Orthorhombic Sc4Pd4Ag3Au from first principles

This crystal was derived from ScPdAg (I4mm) by replacing 25% of the Ag by Au in an ordered pattern.

Method
The DFT code relaxed the cell in r2SCAN, with the DFT code's soft PAW datasets, plane waves to 500 eV, Gaussian smearing of 0.1 eV. A copy was also relaxed with PBEsol and the machine-learned potential PET-MAD-S 1.6.

Computing times, on virtual CPUs of a shared AMD EPYC server
Method | k-points | One run
r2SCAN | 7×7×7 | 2.4 min on 2 CPUs
PBEsol | 7×7×7 | 2.5 min on 1 CPU
PET-MAD-S 1.6 | n/a | under 1 s on 1 CPU
One run is the wall time to compute the 12-atom cell from scratch, at fixed geometry with those k-points, plus any analysis of its bands, orbitals and charges, which differs between methods.

The density of states is a broadened average over interpolated bands, and can be 20% or more from the value at the Fermi level itself.

Properties
Formation energy (eV/atom): r2SCAN gives −0.681, PBEsol gives −0.662, PET-MAD-S 1.6 gives −0.682
Volume per atom (Å³): r2SCAN gives 17.63, PBEsol gives 17.15, PET-MAD-S 1.6 gives 17.63
Bulk modulus (GPa): PET-MAD-S 1.6 gives 103
Density of states within 0.4 eV of E_F (states/eV per atom): r2SCAN gives 0.51, PBEsol gives 0.55

It has no band gap in r2SCAN.

Stability
At 0 K, r2SCAN finds no imaginary vibration at the zone centre, though PBEsol finds a vibration that is very soft or unstable. Its r2SCAN energy of mixing from ScPdAg and ScPdAu in the I4mm structure is −5 meV/atom.

Structure
Orthorhombic, Imm2 (No. 44), with a = 4.876 Å, b = 9.759 Å, c = 8.890 Å
Sc 4d (0, 0.247, 0.003), 2a (0, 0, 0.495), 2b (1/2, 0, 0.004)
Pd 4d (0, 0.252, 0.352), 2b (1/2, 0, 0.351), 2a (0, 0, 0.845)
Au 2a (0, 0, 0.171)
Ag 2b (0, 1/2, 0.176), 4d (0, 0.248, 0.679)